Relaxed structures: Y6Si2SbTe3

One point defect at a time was put into Y6Si2SbTe3: Sb-on-Si antisite; Y vacancy (next to 3 Si and 3 Te); Sb-on-Te antisite (site 1 of 2). The perfect cell has 36 atoms. Its lattice was held, and the atoms relaxed.

A neutral Sb-on-Si antisite in Y6Si2SbTe3 (P-1), 36-atom cell, relaxed in r2SCAN:
36
Lattice="-2.0998 -4.2793 8.4233 -7.3227 -2.138 -8.4223 9.4253 -6.4214 -0.0008" pbc="T T T"
Te -1.326 -6.413 -7.02
Si -4.872 -4.282 -5.599
Y -2.112 -4.391 -4.82
Te 1.013 -8.558 -4.234
Te 1.042 -4.28 -4.206
Y 4.092 -8.56 -3.709
Y -5.229 -6.427 -3.656
Si -2.46 -6.435 -2.821
Sb -2.441 -2.139 -2.811
Y 0.311 -10.691 -2.114
Y 0.309 -6.429 -2.114
Y 0.483 -2.141 -2.054
Te 3.432 -6.419 -1.41
Te -5.992 -4.275 -1.403
Y -2.897 -8.56 -0.929
Y 6.488 -6.289 -0.875
Y -2.943 -4.419 -0.852
Sb 0.002 -12.833 -0.002
Sb 0.012 -8.557 0.001
Sb -0.006 -4.288 -0.002
Y 2.922 -8.545 0.929
Y -6.505 -6.412 0.939
Y 2.911 -4.292 0.938
Te 6.007 -8.537 1.353
Te -3.436 -6.452 1.448
Y -0.3 -10.688 2.108
Y -0.297 -6.424 2.119
Y -0.306 -2.144 2.107
Si 2.458 -10.694 2.822
Si 2.452 -6.42 2.824
Y 5.208 -6.422 3.643
Y -4.203 -4.162 3.578
Te -1.061 -4.28 4.212
Y 2.097 -8.552 4.763
Si 4.868 -8.545 5.591
Te 1.38 -6.42 7.046

A neutral Sb-on-Si antisite in Y6Si2SbTe3 (P-1), 36-atom cell, relaxed in PBEsol:
36
Lattice="-2.0644 -4.2152 8.2985 -7.2128 -2.1061 -8.3009 9.2805 -6.326 0.0023" pbc="T T T"
Te -1.299 -6.316 -6.915
Si -4.795 -4.219 -5.515
Y -2.062 -4.322 -4.752
Te 0.99 -8.431 -4.174
Te 1.024 -4.217 -4.144
Y 4.013 -8.433 -3.637
Y -5.17 -6.331 -3.591
Si -2.428 -6.343 -2.781
Sb -2.409 -2.107 -2.771
Y 0.316 -10.531 -2.09
Y 0.313 -6.334 -2.089
Y 0.479 -2.108 -2.032
Te 3.369 -6.323 -1.389
Te -5.911 -4.21 -1.385
Y -2.858 -8.434 -0.897
Y 6.379 -6.198 -0.855
Y -2.907 -4.349 -0.829
Sb 0.002 -12.641 -0.003
Sb 0.016 -8.43 0.002
Sb -0.006 -4.224 -0.002
Y 2.89 -8.419 0.904
Y -6.394 -6.318 0.91
Y 2.878 -4.226 0.91
Te 5.928 -8.405 1.329
Te -3.374 -6.362 1.433
Y -0.308 -10.529 2.082
Y -0.304 -6.328 2.092
Y -0.311 -2.112 2.08
Si 2.424 -10.534 2.783
Si 2.419 -6.324 2.784
Y -4.117 -4.104 3.514
Y 5.148 -6.325 3.573
Te -1.044 -4.215 4.148
Y 2.047 -8.423 4.706
Si 4.791 -8.414 5.505
Te 1.362 -6.324 6.945

A neutral Y vacancy (next to 3 Si and 3 Te) in Y6Si2SbTe3 (P-1), 36-atom cell, relaxed in r2SCAN:
35
Lattice="-2.0998 -4.2793 8.4233 -7.3227 -2.138 -8.4223 9.4253 -6.4214 -0.0008" pbc="T T T"
Te -1.311 -6.418 -7.022
Si -4.859 -4.324 -5.639
Y -2.134 -4.248 -4.769
Te 1.023 -8.562 -4.194
Te 1.051 -4.281 -4.212
Y -5.227 -6.386 -3.66
Si -2.456 -6.413 -2.821
Si -2.401 -2.139 -2.811
Y 0.345 -10.691 -2.106
Y 0.341 -6.429 -2.099
Y 0.312 -2.139 -2.105
Te 3.413 -6.399 -1.381
Te -6.014 -4.32 -1.377
Y -2.962 -4.237 -0.956
Y -2.933 -8.562 -0.924
Y 6.469 -6.461 -0.947
Sb -0.019 -8.566 0.01
Sb 9.412 -6.417 0.007
Sb -0.026 -4.28 0.006
Y 2.946 -8.566 0.872
Y 2.938 -4.29 0.89
Y -6.508 -6.395 0.952
Te 6.005 -8.563 1.405
Te -3.423 -6.415 1.405
Y -0.268 -10.72 2.148
Y -0.292 -6.417 2.109
Y -0.263 -2.123 2.138
Si 2.465 -10.643 2.793
Si 2.457 -6.427 2.824
Y 5.247 -6.418 3.65
Y -4.238 -4.31 3.662
Te -1.054 -4.278 4.205
Y 2.095 -8.589 4.766
Si 4.873 -8.565 5.607
Te 1.337 -6.41 7.008

A neutral Y vacancy (next to 3 Si and 3 Te) in Y6Si2SbTe3 (P-1), 36-atom cell, relaxed in PBEsol:
35
Lattice="-2.0644 -4.2152 8.2985 -7.2128 -2.1061 -8.3009 9.2805 -6.326 0.0023" pbc="T T T"
Te -1.29 -6.328 -6.924
Si -4.782 -4.214 -5.517
Y -2.05 -4.206 -4.724
Te 1.066 -8.432 -4.114
Te 1.036 -4.219 -4.147
Y -5.167 -6.305 -3.579
Si -2.421 -6.32 -2.785
Si -2.443 -2.11 -2.806
Y 0.341 -10.531 -2.082
Y 0.338 -6.334 -2.073
Y 0.283 -2.108 -2.096
Te 3.355 -6.318 -1.355
Te -5.92 -4.216 -1.39
Y -2.895 -8.433 -0.901
Y 6.364 -6.348 -0.914
Y -2.92 -4.195 -0.919
Sb -0.014 -8.44 0.015
Sb 9.269 -6.325 0.001
Sb -0.018 -4.209 0.004
Y 2.903 -8.45 0.863
Y -6.387 -6.297 0.886
Y 2.896 -4.215 0.878
Te 5.92 -8.432 1.383
Te -3.358 -6.321 1.374
Y -0.299 -10.561 2.11
Y -0.3 -6.321 2.085
Y -0.299 -2.089 2.105
Si 2.429 -10.533 2.796
Si 2.435 -6.331 2.79
Y 5.204 -6.325 3.59
Y -4.119 -4.226 3.58
Te -1.031 -4.215 4.147
Y 2.045 -8.451 4.726
Si 4.794 -8.437 5.519
Te 1.286 -6.317 6.907

A neutral Sb-on-Te antisite (site 1 of 2) in Y6Si2SbTe3 (P-1), 36-atom cell, relaxed in r2SCAN:
{"group": "P-1", "cell": {"a": 9.679, "b": 11.363, "c": 11.405, "alpha": 64.75, "beta": 86.01, "gamma": 65.04}, "sites": [["Sb", "1e", 0.5, 0.5, 0], ["Sb", "1f", 0.5, 0, 0.5], ["Sb", "2i", 0.1645, 0.3335, 0.1665], ["Si", "2i", 0.0555, 0.7798, 0.0559], ["Si", "2i", 0.278, 0.8863, 0.2767], ["Si", "2i", 0.3892, 0.446, 0.3896], ["Te", "2i", 0.059, 0.2745, 0.5519], ["Te", "2i", 0.1663, 0.8343, 0.6658], ["Te", "2i", 0.273, 0.3919, 0.7802], ["Te", "2i", 0.3923, 0.943, 0.885], ["Y", "2i", 0.0362, 0.0305, 0.8192], ["Y", "2i", 0.0732, 0.5375, 0.2971], ["Y", "2i", 0.1614, 0.5928, 0.9284], ["Y", "2i", 0.1787, 0.0709, 0.4044], ["Y", "2i", 0.2599, 0.1296, 0.0357], ["Y", "2i", 0.2972, 0.6362, 0.5139], ["Y", "2i", 0.3731, 0.6938, 0.1492], ["Y", "2i", 0.4061, 0.2043, 0.6303], ["Y", "2i", 0.4888, 0.2642, 0.2569]]}

A neutral Sb-on-Te antisite (site 1 of 2) in Y6Si2SbTe3 (P-1), 36-atom cell, relaxed in PBEsol:
{"group": "P-1", "cell": {"a": 9.534, "b": 11.197, "c": 11.231, "alpha": 64.75, "beta": 85.97, "gamma": 65.0}, "sites": [["Sb", "1e", 0.5, 0.5, 0], ["Sb", "1f", 0.5, 0, 0.5], ["Sb", "2i", 0.1647, 0.3335, 0.1665], ["Si", "2i", 0.0555, 0.7801, 0.0561], ["Si", "2i", 0.2779, 0.8859, 0.2766], ["Si", "2i", 0.3891, 0.4464, 0.3897], ["Te", "2i", 0.0595, 0.2739, 0.5514], ["Te", "2i", 0.1666, 0.834, 0.6661], ["Te", "2i", 0.2727, 0.3924, 0.7809], ["Te", "2i", 0.393, 0.9422, 0.8847], ["Y", "2i", 0.0383, 0.03, 0.8178], ["Y", "2i", 0.0717, 0.5373, 0.2981], ["Y", "2i", 0.1612, 0.5928, 0.9274], ["Y", "2i", 0.1774, 0.0713, 0.4052], ["Y", "2i", 0.2614, 0.1297, 0.0349], ["Y", "2i", 0.2953, 0.6365, 0.5156], ["Y", "2i", 0.3745, 0.694, 0.1483], ["Y", "2i", 0.4047, 0.2041, 0.6312], ["Y", "2i", 0.4898, 0.263, 0.257]]}
